Sb4AlNAs4 (I-4)

This crystal was derived from In4GaNAs4 (I-4; itself made from InAs by substitution) by replacing In by Sb, then replacing Ga by Al.

How was it computed?
Our DFT code relaxed the cell in r2SCAN, with our DFT code's soft PAW datasets, plane waves to 500 eV, Gaussian smearing of 0.1 eV. A copy was also relaxed with PBEsol (our DFT code) and the machine-learned potential MACE-MPA-0.

Computing times, on virtual CPUs of a shared AMD EPYC server
Method | k-points | One run
r2SCAN (our DFT code) | 6×6×6 | 1.9 min on 1 CPU
PBEsol (our DFT code) | 6×6×6 | 59 s on 1 CPU
r2SCAN+rVV10 (VASP) | 6×6×6 | not given
HSE06 (our DFT code) | 6×6×6 | 73 s on 8 CPUs
MACE-MPA-0 | n/a | under 1 s on 1 CPU
One run is the wall time to compute the 10-atom cell from scratch, at fixed geometry with those k-points, plus any analysis of its bands, orbitals and charges, which differs between methods.

The density of states is a broadened average over interpolated bands, and can be 20% or more from the value at the Fermi level itself.

What does the calculation predict?
Property | Method and value
Formation energy (eV/atom) | r2SCAN gives 0.205, PBEsol gives 0.217, MACE-MPA-0 gives 0.182
Volume per atom (Å³) | r2SCAN gives 24.94, PBEsol gives 23.62, MACE-MPA-0 gives 27.18
Bulk modulus (GPa) | PBEsol gives 46
Density of states at E_F (states/eV per atom) | r2SCAN gives 0.07, PBEsol gives 0.20
Shear modulus (GPa) | PBEsol gives 13
Debye temperature from elasticity (K) | PBEsol gives 175

It has no band gap in r2SCAN, and the states at the Fermi level are mainly As p and Sb p.

What is known of its stability?
At 0 K, r2SCAN finds no imaginary vibration at the zone centre, though MACE-MPA-0 finds almost no stiffness against one strain. In r2SCAN it is unstable against its elements.

Where are the atoms?
{"space_group": "I-4 (No. 82)", "abc_angstrom": [8.283, 8.283, 7.272], "angles": [90, 90, 90], "sites": [["N", "2b", 0, 0, 0.5], ["Al", "2d", 0.5, 0, 0.25], ["As", "8g", 0.2625, 0.0961, 0.0806], ["Sb", "8g", 0.0734, 0.222, 0.3441]]}